Relaxed structures: WPd12In3

One point defect at a time was put into WPd12In3: Pd vacancy (site 3 of 5); Pd vacancy (site 4 of 5). The perfect cell has 32 atoms. Its lattice was held, and the atoms relaxed.

A neutral Pd vacancy (site 3 of 5) in WPd12In3 (P4/mmm), 32-atom cell, relaxed in r2SCAN:
{"group": "I4mm", "cell": {"a": 5.596, "c": 32.078}, "sites": [["In", "4b", 0, 0.5, 0.1253], ["In", "4b", 0, 0.5, 0.2495], ["In", "4b", 0, 0.5, 0.3743], ["Pd", "2a", 0, 0, 0.001], ["Pd", "2a", 0, 0, 0.2488], ["Pd", "2a", 0, 0, 0.3783], ["Pd", "2a", 0, 0, 0.5], ["Pd", "2a", 0, 0, 0.6217], ["Pd", "2a", 0, 0, 0.7498], ["Pd", "2a", 0, 0, 0.8786], ["Pd", "8c", 0.249, 0.249, 0.1854], ["Pd", "8c", 0.2497, 0.2497, 0.5586], ["Pd", "8c", 0.2498, 0.2498, 0.3132], ["Pd", "8c", 0.2498, 0.2498, 0.9428], ["W", "4b", 0, 0.5, 0.0009]]}

A neutral Pd vacancy (site 3 of 5) in WPd12In3 (P4/mmm), 32-atom cell, relaxed in PBEsol:
{"group": "I4mm", "cell": {"a": 5.559, "c": 31.84}, "sites": [["In", "4b", 0, 0.5, 0.1252], ["In", "4b", 0, 0.5, 0.2496], ["In", "4b", 0, 0.5, 0.3744], ["Pd", "2a", 0, 0, 0.0009], ["Pd", "2a", 0, 0, 0.2489], ["Pd", "2a", 0, 0, 0.3782], ["Pd", "2a", 0, 0, 0.4999], ["Pd", "2a", 0, 0, 0.6219], ["Pd", "2a", 0, 0, 0.7498], ["Pd", "2a", 0, 0, 0.8784], ["Pd", "8c", 0.2491, 0.2491, 0.1856], ["Pd", "8c", 0.2495, 0.2495, 0.5587], ["Pd", "8c", 0.2498, 0.2498, 0.9425], ["Pd", "8c", 0.2498, 0.2498, 0.3131], ["W", "4b", 0, 0.5, 0.0009]]}

A neutral Pd vacancy (site 4 of 5) in WPd12In3 (P4/mmm), 32-atom cell, relaxed in r2SCAN:
31
Lattice="-3.9567 3.9567 0 -3.9567 -3.9567 0 0 -3.9567 16.0389" pbc="T T T"
W -3.957 -3.933 0.032
W -3.957 -0.023 0.032
Pd -5.751 -1.978 0.08
Pd -2.162 -1.978 0.08
Pd -3.957 1.978 1.803
Pd -5.935 0 1.866
Pd -1.978 0 1.866
Pd -5.942 -1.978 3.861
Pd -1.971 -1.978 3.861
In -3.957 -3.917 3.975
In -3.957 -0.04 3.975
Pd -3.957 -1.978 5.945
Pd -5.935 0 5.942
Pd -1.978 0 5.942
Pd -3.957 1.978 5.955
In -3.957 -3.963 7.997
Pd -5.929 -1.978 8
Pd -1.984 -1.978 8
In -3.957 0.006 7.997
Pd -3.957 -1.978 10.046
Pd -3.957 -5.935 10.057
Pd -5.935 -3.957 10.052
Pd -1.978 -3.957 10.052
In -3.957 -3.956 12.01
In -3.957 -0.001 12.01
Pd -5.911 -1.978 12.159
Pd -2.002 -1.978 12.159
Pd -3.957 -5.935 14.144
Pd -5.935 -3.957 14.234
Pd -1.978 -3.957 14.234
Pd -3.957 -1.978 14.325

A neutral Pd vacancy (site 4 of 5) in WPd12In3 (P4/mmm), 32-atom cell, relaxed in PBEsol:
31
Lattice="-3.9308 3.9308 0 -3.9308 -3.9308 0 0 -3.9308 15.9201" pbc="T T T"
W -3.931 -3.915 0.033
W -3.931 -0.016 0.033
Pd -5.734 -1.965 0.073
Pd -2.127 -1.965 0.073
Pd -3.931 1.965 1.804
Pd -5.896 0 1.857
Pd -1.965 0 1.857
Pd -5.911 -1.965 3.842
Pd -1.951 -1.965 3.842
In -3.931 -3.884 3.938
In -3.931 -0.047 3.938
Pd -3.931 -1.965 5.906
Pd -5.896 0 5.902
Pd -1.965 0 5.902
Pd -3.931 1.965 5.914
In -3.931 -3.936 7.939
Pd -5.892 -1.965 7.942
Pd -1.969 -1.965 7.942
In -3.931 0.005 7.939
Pd -3.931 -5.896 9.981
Pd -5.896 -3.931 9.976
Pd -1.965 -3.931 9.976
Pd -3.931 -1.965 9.97
In -3.931 -3.929 11.928
In -3.931 -0.002 11.928
Pd -5.877 -1.965 12.064
Pd -1.985 -1.965 12.064
Pd -3.931 -5.896 14.046
Pd -5.896 -3.931 14.119
Pd -1.965 -3.931 14.119
Pd -3.931 -1.965 14.198
